Relaxed structures: TaMoS4

One point defect at a time was put into TaMoS4: Mo vacancy; S-on-Mo antisite; Ta-on-Mo antisite. The perfect cell has 24 atoms. Its lattice was held, and the atoms relaxed.

A neutral S-on-Mo antisite in TaMoS4 (P-6m2), 24-atom cell, relaxed in PBE+D3(BJ):
{"group": "Amm2", "cell": {"a": 12.004, "b": 6.454, "c": 11.179}, "sites": [["Mo", "2b", 0.5, 0, 0.172], ["Mo", "4e", 0.5, 0.2415, 0.9233], ["S", "2b", 0.5, 0, 0.6036], ["S", "4c", 0.132, 0, 0.6694], ["S", "4c", 0.1325, 0, 0.1692], ["S", "4c", 0.3722, 0, 0.845], ["S", "4c", 0.3723, 0, 0.3381], ["S", "8f", 0.133, 0.2499, 0.4189], ["S", "8f", 0.3704, 0.2402, 0.0897], ["Ta", "2a", 0, 0, 0.3361], ["Ta", "2a", 0, 0, 0.8366], ["Ta", "4d", 0, 0.2497, 0.585]]}
